GdMnGe2 (Immm)

The starting structure is that of HfFeSi2 (Immm), with Hf replaced by Gd, Fe replaced by Mn, and Si replaced by Ge.

VASP relaxed the atoms and the lattice in PBE+U, with PBE PAW potentials (Mn_pv, Ge_d, Gd), a 520 eV cutoff, Gaussian smearing of 0.1 eV, U = 6 eV on Gd f and 5×5×5 k-points along the computed cell's own vectors. The spins are collinear and spin–orbit coupling is left out, so no moment has an orbital part. An atom's moment is the part within a sphere round it, so the atoms' moments needn't add up to the cell's. In a test, such moments on V to Ni lay typically 0.2 to 0.4 μB from measured ordered moments.

Computing times, on virtual CPUs of a shared Intel Xeon server
Method | k-points | Work | Runs | Total CPU time
PBE+U (VASP) | 5×5×5 | 1 cell of 24 atoms, relaxed | 4 | 69 h
A total includes any relaxation, mostly from another method's geometry, and further runs for band edges, spin states, other properties or references, whose cells and meshes can differ.

The PBE+U formation energy is against the pure elements, each relaxed by the same method, and has no fitted corrections. In a test on known compounds, such values lay typically 0.05 eV per atom from measured enthalpies, and over 0.18 in one case of ten. It doesn't show whether the crystal is stable against other compounds.

The crystal is orthorhombic (Immm). Its 24-atom cell in POSCAR format:
GdMnGe2
1.0
-5.5996 0 0
0 8.2878 0
2.7998 -4.1439 -9.675
Mn Ge Gd
6 12 6
Direct
0 0.2426 0
0 0 0.5
0.5 0.5 0.5
0 0.5 0.5
0 0.7574 0
0.5 0 0.5
0.8557 0.7047 0.7114
0.1443 0.2953 0.2886
0.1443 0.9933 0.2886
0.8557 0.0067 0.7114
0.294 0.794 0.5879
0.706 0.206 0.4121
0.2663 0 0
0.7337 0 0
0.7438 0.5 0
0.2914 0.2914 0.5828
0.2562 0.5 0
0.7086 0.7086 0.4172
0.4046 0.1557 0.8091
0.5954 0.8443 0.1909
0.5954 0.3465 0.1909
0.4046 0.6535 0.8091
0.8598 0.3598 0.7196
0.1402 0.6402 0.2804

Spin moments in μB, in the same order of atoms:
PBE+U: −3.10 −2.61 −2.61 −2.61 −3.10 −2.61 0.07 0.07 0.07 0.07 0.06 0.06 0.05 0.05 −0.02 0.07 −0.02 0.07 6.96 6.96 6.96 6.96 6.96 6.96

Property | Method and value
Net spin moment of the 24-atom cell | PBE+U gives 27.75 μB
Formation energy | PBE+U gives −0.466 eV/atom
Volume | PBE+U gives 18.71 Å³ per atom

In PBE+U the state given has antiparallel spins that don't cancel, and no gap or one of under 0.1 eV. Its spins started with sizes of 4 μB on Mn and 7 μB on Gd. The crystal was relaxed from a start with the spin of Gd opposed to those of the 3d metals. No other order was tried, so the true one is left open. The relaxation kept the symmetry of the atoms and their starting spins. Any distortions of under 0.02 Å were then averaged out.